Relaxed structures: Zr2VAl3

A uniaxial stress strained Zr2VAl3 along [0001]. Positive strain is tensile. Indices refer to the conventional cell of the ordered crystal (R-3m). On the cubic axes of the simpler crystal in which Al and V aren't told apart, [0001] is of the type <111>. The atoms and the rest of the lattice relaxed, so that the only stress is the imposed one.

Zr2VAl3 (R-3m), spin-polarized, relaxed in r2SCAN:
{"group": "R-3m", "cell": {"a": 5.309, "c": 13.06}, "sites": [["Al", "9d", 0, 0.5, 0.5], ["V", "3a", 0, 0, 0], ["Zr", "6c", 0, 0, 0.3724]]}

Zr2VAl3 (R-3m), spin-polarized, relaxed in PBEsol:
{"group": "R-3m", "cell": {"a": 5.279, "c": 12.869}, "sites": [["Al", "9d", 0, 0.5, 0.5], ["V", "3a", 0, 0, 0], ["Zr", "6c", 0, 0, 0.3713]]}

Zr2VAl3 (R-3m), spin-polarized, relaxed in HSE06:
{"group": "R-3m", "cell": {"a": 5.315, "c": 13.125}, "sites": [["Al", "9d", 0, 0.5, 0.5], ["V", "3a", 0, 0, 0], ["Zr", "6c", 0, 0, 0.3736]]}

Zr2VAl3 (R-3m), spin-polarized, relaxed in HSE12s (doubtful):
{"group": "R-3m", "cell": {"a": 5.326, "c": 13.194}, "sites": [["Al", "9d", 0, 0.5, 0.5], ["V", "3a", 0, 0, 0], ["Zr", "6c", 0, 0, 0.3736]]}

Zr2VAl3 (R-3m), -2.4% uniaxial strain along [0001], spin-polarized, relaxed in r2SCAN:
{"group": "R-3m", "cell": {"a": 5.338, "c": 12.747}, "sites": [["Al", "9d", 0, 0.5, 0.5], ["V", "3a", 0, 0, 0], ["Zr", "6c", 0, 0, 0.3723]]}

Zr2VAl3 (R-3m), -2.4% uniaxial strain along [0001], spin-polarized, relaxed in PBEsol:
{"group": "R-3m", "cell": {"a": 5.313, "c": 12.56}, "sites": [["Al", "9d", 0, 0.5, 0.5], ["V", "3a", 0, 0, 0], ["Zr", "6c", 0, 0, 0.3717]]}

Zr2VAl3 (R-3m), -2.4% uniaxial strain along [0001], spin-polarized, relaxed in HSE06 (doubtful):
{"group": "R-3m", "cell": {"a": 5.342, "c": 12.809}, "sites": [["Al", "9d", 0, 0.5, 0.5], ["V", "3a", 0, 0, 0], ["Zr", "6c", 0, 0, 0.3734]]}

Zr2VAl3 (R-3m), -2.4% uniaxial strain along [0001], spin-polarized, relaxed in HSE12s (doubtful):
{"group": "R-3m", "cell": {"a": 5.353, "c": 12.874}, "sites": [["Al", "9d", 0, 0.5, 0.5], ["V", "3a", 0, 0, 0], ["Zr", "6c", 0, 0, 0.3734]]}

Zr2VAl3 (R-3m), -1.2% uniaxial strain along [0001], spin-polarized, relaxed in r2SCAN:
{"group": "R-3m", "cell": {"a": 5.323, "c": 12.903}, "sites": [["Al", "9d", 0, 0.5, 0.5], ["V", "3a", 0, 0, 0], ["Zr", "6c", 0, 0, 0.3723]]}

Zr2VAl3 (R-3m), -1.2% uniaxial strain along [0001], spin-polarized, relaxed in PBEsol:
{"group": "R-3m", "cell": {"a": 5.295, "c": 12.714}, "sites": [["Al", "9d", 0, 0.5, 0.5], ["V", "3a", 0, 0, 0], ["Zr", "6c", 0, 0, 0.3715]]}

Zr2VAl3 (R-3m), -1.2% uniaxial strain along [0001], spin-polarized, relaxed in HSE06 (doubtful):
{"group": "R-3m", "cell": {"a": 5.328, "c": 12.966}, "sites": [["Al", "9d", 0, 0.5, 0.5], ["V", "3a", 0, 0, 0], ["Zr", "6c", 0, 0, 0.3735]]}

Zr2VAl3 (R-3m), -1.2% uniaxial strain along [0001], spin-polarized, relaxed in HSE12s (doubtful):
{"group": "R-3m", "cell": {"a": 5.339, "c": 13.032}, "sites": [["Al", "9d", 0, 0.5, 0.5], ["V", "3a", 0, 0, 0], ["Zr", "6c", 0, 0, 0.3735]]}

Zr2VAl3 (R-3m), +1.2% uniaxial strain along [0001], spin-polarized, relaxed in r2SCAN:
{"group": "R-3m", "cell": {"a": 5.296, "c": 13.217}, "sites": [["Al", "9d", 0, 0.5, 0.5], ["V", "3a", 0, 0, 0], ["Zr", "6c", 0, 0, 0.3724]]}

Zr2VAl3 (R-3m), +1.2% uniaxial strain along [0001], spin-polarized, relaxed in PBEsol:
{"group": "R-3m", "cell": {"a": 5.263, "c": 13.023}, "sites": [["Al", "9d", 0, 0.5, 0.5], ["V", "3a", 0, 0, 0], ["Zr", "6c", 0, 0, 0.3711]]}

Zr2VAl3 (R-3m), +1.2% uniaxial strain along [0001], spin-polarized, relaxed in HSE06:
{"group": "R-3m", "cell": {"a": 5.303, "c": 13.281}, "sites": [["Al", "9d", 0, 0.5, 0.5], ["V", "3a", 0, 0, 0], ["Zr", "6c", 0, 0, 0.3737]]}

Zr2VAl3 (R-3m), +1.2% uniaxial strain along [0001], spin-polarized, relaxed in HSE12s:
{"group": "R-3m", "cell": {"a": 5.313, "c": 13.349}, "sites": [["Al", "9d", 0, 0.5, 0.5], ["V", "3a", 0, 0, 0], ["Zr", "6c", 0, 0, 0.3737]]}

Zr2VAl3 (R-3m), +2.4% uniaxial strain along [0001], spin-polarized, relaxed in r2SCAN:
{"group": "R-3m", "cell": {"a": 5.284, "c": 13.374}, "sites": [["Al", "9d", 0, 0.5, 0.5], ["V", "3a", 0, 0, 0], ["Zr", "6c", 0, 0, 0.3726]]}

Zr2VAl3 (R-3m), +2.4% uniaxial strain along [0001], spin-polarized, relaxed in PBEsol:
{"group": "R-3m", "cell": {"a": 5.248, "c": 13.178}, "sites": [["Al", "9d", 0, 0.5, 0.5], ["V", "3a", 0, 0, 0], ["Zr", "6c", 0, 0, 0.371]]}

Zr2VAl3 (R-3m), +2.4% uniaxial strain along [0001], spin-polarized, relaxed in HSE06:
{"group": "R-3m", "cell": {"a": 5.29, "c": 13.439}, "sites": [["Al", "9d", 0, 0.5, 0.5], ["V", "3a", 0, 0, 0], ["Zr", "6c", 0, 0, 0.3738]]}

Zr2VAl3 (R-3m), +2.4% uniaxial strain along [0001], spin-polarized, relaxed in HSE12s:
{"group": "R-3m", "cell": {"a": 5.301, "c": 13.507}, "sites": [["Al", "9d", 0, 0.5, 0.5], ["V", "3a", 0, 0, 0], ["Zr", "6c", 0, 0, 0.3738]]}

Zr2VAl3 (R-3m), +2.4% uniaxial strain along [0001], other dimensions held, spin-polarized, relaxed in r2SCAN:
{"group": "R-3m", "cell": {"a": 5.309, "c": 13.374}, "sites": [["Al", "9d", 0, 0.5, 0.5], ["V", "3a", 0, 0, 0], ["Zr", "6c", 0, 0, 0.3725]]}

Zr2VAl3 (R-3m), +2.4% uniaxial strain along [0001], other dimensions held, spin-polarized, relaxed in PBEsol:
{"group": "R-3m", "cell": {"a": 5.279, "c": 13.178}, "sites": [["Al", "9d", 0, 0.5, 0.5], ["V", "3a", 0, 0, 0], ["Zr", "6c", 0, 0, 0.371]]}

Zr2VAl3 (R-3m), +2.4% uniaxial strain along [0001], other dimensions held, spin-polarized, relaxed in HSE06:
{"group": "R-3m", "cell": {"a": 5.315, "c": 13.439}, "sites": [["Al", "9d", 0, 0.5, 0.5], ["V", "3a", 0, 0, 0], ["Zr", "6c", 0, 0, 0.3737]]}

Zr2VAl3 (R-3m), +2.4% uniaxial strain along [0001], other dimensions held, spin-polarized, relaxed in HSE12s:
{"group": "R-3m", "cell": {"a": 5.327, "c": 13.507}, "sites": [["Al", "9d", 0, 0.5, 0.5], ["V", "3a", 0, 0, 0], ["Zr", "6c", 0, 0, 0.3737]]}
